Tetragonal In5AlP6 from first principles

The starting structure is that of InP (F-43m), with 1/6 of the In replaced by Al in one ordered arrangement.

Structure relaxed by PBEsol in the program VASP. Also run on that structure: the hybrid HSE06 (VASP) and r2SCAN (VASP). Relaxed separately: the machine-learned potential PET-MAD-S 1.6.

Computing times, on virtual CPUs of a shared server
Method | k-points | One run
PBEsol (VASP) | 6×6×2 | 3.6 min on 1 CPU
r2SCAN (VASP) | 6×6×2 | 11 min on 2 CPUs
HSE06 (VASP) | 3×3×1 | 3.1 min on 2 CPUs
PET-MAD-S 1.6 | n/a | under 1 s on 1 CPU
One run is the wall time to compute the 12-atom cell from scratch, at fixed geometry with those k-points, plus any analysis of its bands, orbitals and charges, which differs between methods.

The formation energy's elemental references include orthorhombic P.

The crystal is tetragonal, P-4m2 (No. 115), with a = 4.109 Å, c = 17.397 Å. Its sites are Al 1d (0, 0, 1/2); P 2g (1/2, 0, 0.0855), 2g (0, 1/2, 0.2564), 2g (1/2, 0, 0.4282); In 2e (0, 0, 0.1710), 1b (1/2, 1/2, 0), 2f (1/2, 1/2, 0.3419). Al has 4 P at 2.40 Å; In has 4 P at 2.54 Å.

At 0 K, PET-MAD-S 1.6 finds no imaginary vibration in a supercell of 48 atoms.

Band gap (eV): PBEsol gives 0.89, HSE06 gives 1.84, r2SCAN gives 1.45
Formation energy (eV/atom): PBEsol gives −0.256, PET-MAD-S 1.6 gives −0.425
Volume per atom (Å³): PBEsol gives 24.47, PET-MAD-S 1.6 gives 24.78
Bulk modulus (GPa): PET-MAD-S 1.6 gives 67
Harmonic-mean electron mass (m_e): PBEsol gives 0.078
Harmonic-mean hole mass (m_e): PBEsol gives 0.17

In PBEsol the gap is direct; the valence edge is mainly P p; the conduction edge is mainly P s and In s.